Relaxed structures: InSc2BN4

Films of InSc2BN4 with (010) faces were cut to different thicknesses. Each has the bulk's composition, and bare surfaces. Indices refer to the conventional cell of the ordered crystal (Cm). The in-plane lattice was held at the bulk's, and all atoms relaxed.

The (010) surface of InSc2BN4 (Cm), 3.4 Å film, relaxed in PBEsol:
16
Lattice="10.0226 -0.0001 0 -0.1727 5.7344 0 0 0 14.7169" pbc="T T F"
N 4.334 1.064 5.725
Sc 5.34 5.356 6.396
In 2.586 0.286 6.506
N 7.37 4.979 6.928
N 1.315 4.248 6.993
N 3.871 4.139 7.076
Sc 4.537 2.232 7.347
B 2.543 3.501 7.254
Sc 9.462 5.1 7.37
B 7.641 0.634 7.463
N 8.969 1.272 7.641
N 6.413 1.381 7.724
N 2.445 2.112 7.789
In 7.511 3.153 8.211
Sc 0.415 2.489 8.321
N 9.259 3.931 8.992

The (010) surface of InSc2BN4 (Cm), 3.4 Å film, relaxed in r2SCAN (doubtful: this method may have relaxed the cell to another structure than the given one):
16
Lattice="9.9756 -0.1047 0 -0.2318 6.2848 0 0 0 14.7169" pbc="T T F"
N 4.237 0.921 5.753
Sc 5.243 5.806 6.471
In 2.466 0.329 6.572
N 3.905 4.37 6.929
Sc 4.509 2.383 7.1
N 1.331 4.746 7.106
N 7.246 5.512 7.14
B 2.542 3.872 7.161
B 7.645 0.678 7.556
N 6.435 1.551 7.611
N 2.374 2.422 7.577
Sc 9.381 5.473 7.617
N 9.008 1.176 7.788
In 7.338 3.419 8.145
Sc 0.371 2.716 8.246
N 9.109 4.011 8.964

The (010) surface of InSc2BN4 (Cm), 5.2 Å film, relaxed in PBEsol:
24
Lattice="10.0226 -0.0001 0 -0.1727 5.7344 0 0 0 16.4337" pbc="T T F"
N 4.486 1.107 6.445
Sc 9.816 4.715 6.489
Sc 4.794 4.905 6.482
N 9.123 0.823 6.57
N 6.82 5.093 6.612
In 2.463 0.975 6.716
N 1.797 4.647 6.877
B 7.758 0.549 7.004
N 7.146 1.418 8.217
Sc 9.795 1.86 8.217
Sc 5 1.961 8.217
N 1.852 2.435 8.217
In 7.278 3.724 8.217
N 9.35 3.842 8.217
B 2.435 3.975 8.217
N 4.08 3.969 8.217
B 7.758 0.549 9.429
N 1.797 4.647 9.557
In 2.463 0.975 9.718
N 6.82 5.093 9.822
N 9.123 0.823 9.864
Sc 9.816 4.715 9.945
N 4.486 1.107 9.989
Sc 4.794 4.905 9.952

The (010) surface of InSc2BN4 (Cm), 5.2 Å film, relaxed in r2SCAN (doubtful: this method may have relaxed the cell to another structure than the given one):
24
Lattice="9.9756 -0.1047 0 -0.2318 6.2848 0 0 0 16.4337" pbc="T T F"
N 4.455 1.195 6.52
Sc 4.548 5.473 6.475
N 9.091 0.484 6.61
Sc -0.05 5.145 6.623
N 6.578 5.549 6.594
In 2.418 1.148 6.734
N 2.007 5.251 6.898
B 7.695 0.36 6.986
N 7.158 1.27 8.217
Sc 9.424 1.827 8.217
Sc 5.105 2.092 8.217
N 1.477 2.231 8.217
N 9.226 3.998 8.217
In 7.145 4.285 8.217
N 4.066 4.365 8.217
B 2.633 4.852 8.217
B 7.695 0.36 9.448
N 2.007 5.251 9.536
In 2.418 1.148 9.7
N 9.091 0.484 9.823
Sc -0.05 5.145 9.811
N 6.578 5.549 9.84
N 4.455 1.195 9.913
Sc 4.548 5.473 9.958

The (010) surface of InSc2BN4 (Cm), 6.9 Å film, relaxed in PBEsol:
32
Lattice="10.0226 -0.0001 0 -0.1727 5.7344 0 0 0 18.1506" pbc="T T F"
N 4.376 0.934 5.983
Sc 4.877 4.843 6.214
In 2.436 0.711 6.571
N 1.776 4.422 6.62
Sc 9.808 4.439 6.841
N 9.127 0.534 6.909
B 7.737 0.918 7.103
N 6.474 5.624 7.102
B 2.552 3.486 7.434
Sc 5.324 1.751 7.637
N 7.413 2.277 7.586
N 1.7 2.245 7.814
N 3.99 3.679 7.76
Sc 9.53 1.828 8.512
In 7.415 4.269 8.473
N 9.497 3.914 8.738
N 4.572 1.047 9.413
Sc 4.432 4.695 9.638
In 2.49 1.401 9.677
N 6.625 5.112 10.336
N 9.087 0.812 10.391
Sc 0.226 4.618 10.514
N 2.316 5.144 10.564
B 7.649 0.619 10.717
N 1.549 2.756 11.048
B 2.639 3.785 11.048
N 4.03 3.401 11.242
Sc 4.883 1.572 11.31
N 6.874 1.555 11.531
In 7.361 3.578 11.58
Sc -0.048 1.976 11.936
N 9.301 3.801 12.167

The (010) surface of InSc2BN4 (Cm), 8.6 Å film, relaxed in PBEsol:
40
Lattice="10.0226 -0.0001 0 -0.1727 5.7344 0 0 0 19.8675" pbc="T T F"
Sc 4.978 4.859 6.369
N 4.493 0.943 6.469
Sc 9.611 4.735 6.469
N 9.098 0.914 6.617
N 1.679 4.395 6.591
N 6.949 5.129 6.728
In 2.522 0.571 6.988
B 7.786 0.642 7.184
B 2.524 3.574 7.486
N 3.949 3.84 7.906
N 1.831 2.319 7.972
Sc 5.09 1.929 8.115
Sc 9.752 1.912 8.236
N 9.41 3.906 8.245
N 7.196 1.517 8.384
In 7.328 3.83 8.394
B 7.625 0.742 9.934
N 9.165 0.831 9.934
N 4.539 1.262 9.934
In 2.469 1.692 9.934
Sc 0.11 4.84 9.934
Sc 4.066 4.875 9.934
N 6.62 5.127 9.934
N 2.073 5.291 9.934
N 7.196 1.517 11.483
In 7.328 3.83 11.474
Sc 9.752 1.912 11.631
N 9.41 3.906 11.622
Sc 5.09 1.929 11.752
N 1.831 2.319 11.896
N 3.949 3.84 11.961
B 2.524 3.574 12.381
B 7.786 0.642 12.684
In 2.522 0.571 12.88
N 6.949 5.129 13.139
N 9.098 0.914 13.25
N 1.679 4.395 13.276
N 4.493 0.943 13.399
Sc 9.611 4.735 13.398
Sc 4.978 4.859 13.498

The (010) surface of InSc2BN4 (Cm), 8.6 Å film, relaxed in r2SCAN (doubtful: this method may have relaxed the cell to another structure than the given one):
40
Lattice="9.9756 -0.1047 0 -0.2318 6.2848 0 0 0 19.8675" pbc="T T F"
Sc 4.761 5.336 6.53
Sc 9.626 5.069 6.579
N 6.783 5.622 6.743
N 9.151 0.694 6.769
N 4.348 0.846 6.795
N 1.692 4.821 6.799
B 7.786 0.511 7.237
In 2.415 0.493 7.504
B 2.474 3.842 7.593
N 1.752 2.558 8.003
N 3.898 4.102 8.066
Sc 5.162 2.046 8.157
Sc 9.552 2.02 8.263
N 9.268 4.12 8.304
N 7.231 1.452 8.415
In 7.207 4.348 8.399
B 7.643 0.767 9.934
N 9.194 0.755 9.934
N 4.559 1.37 9.934
In 2.565 2.131 9.934
Sc 0.069 5.356 9.934
Sc 4.077 5.444 9.934
N 6.469 5.628 9.934
N 2.021 6.098 9.934
N 7.231 1.452 11.452
In 7.207 4.348 11.468
Sc 9.552 2.02 11.605
N 9.268 4.12 11.563
Sc 5.162 2.046 11.711
N 3.898 4.102 11.801
N 1.752 2.558 11.864
B 2.474 3.842 12.274
In 2.415 0.493 12.363
B 7.786 0.511 12.631
N 9.151 0.694 13.099
N 4.348 0.846 13.072
N 1.692 4.821 13.068
N 6.783 5.622 13.125
Sc 9.626 5.069 13.288
Sc 4.761 5.336 13.338
